ZnPd3Cu4 (Im-3m)

This crystal was built from PdCu (Pm-3m) by replacing 25% of the Pd by Zn in an ordered pattern.

Method
Our DFT code relaxed the cell in r2SCAN, with our DFT code's soft PAW datasets, plane waves to 500 eV, Gaussian smearing of 0.1 eV. A copy was also relaxed with the hybrid HSE06 (our DFT code), the machine-learned potential PET-OMat-S and SOGGA (VASP).

Computing times, on virtual CPUs of a shared AMD EPYC server
Method | k-points | One run
r2SCAN (our DFT code) | 8×8×8 | 44 s on 1 CPU
SOGGA (VASP) | 8×8×8 | not given
HSE06 (our DFT code) | 7×7×7 | 46 s on 8 CPUs
PET-OMat-S | n/a | under 1 s on 1 CPU
One run is the wall time to compute the 8-atom cell from scratch, at fixed geometry with those k-points, plus any analysis of its bands, orbitals and charges, which differs between methods.

A machine-learned potential finds that this structure, once disturbed, distorts and gains at least 21 meV per atom. HSE06 tends to make a metal's bands too wide and its moments too large, so a GGA is often nearer to measurement. SOGGA is a GGA for solids, which keeps the gradient expansion to second order. The density of states is a broadened average over interpolated bands, and can be 20% or more from the value at the Fermi level itself.

Structure
The crystal is cubic (Im-3m). Its primitive cell in JSON:
{"lattice_angstrom": [[2.9661, 2.9661, 2.9661], [-2.9661, 2.9661, -2.9661], [-2.9661, 2.9661, 2.9661]], "species": ["Cu", "Cu", "Cu", "Cu", "Zn", "Pd", "Pd", "Pd"], "fractional": [[0.5, 0.0, 0.0], [0.5, 0.5, 0.5], [0.0, 0.0, 0.5], [0.0, 0.5, 0.0], [0.0, 0.0, 0.0], [0.0, 0.5, 0.5], [0.5, 0.0, 0.5], [0.5, 0.5, 0.0]]}

Properties
Property | Method and value
Formation energy (eV/atom) | r2SCAN gives −0.164, HSE06 gives −0.252, PET-OMat-S gives −0.160, SOGGA gives −0.152
Volume per atom (Å³) | r2SCAN gives 13.05, HSE06 gives 13.36, PET-OMat-S gives 13.48, SOGGA gives 12.71
Density of states within 0.4 eV of E_F (states/eV per atom) | r2SCAN gives 0.32, HSE06 gives 0.23, SOGGA gives 0.36

It has no band gap in r2SCAN. It has none in HSE06 either.

Stability
At 0 K, r2SCAN finds it unstable, with imaginary vibration at the zone centre (down to 53i cm⁻¹).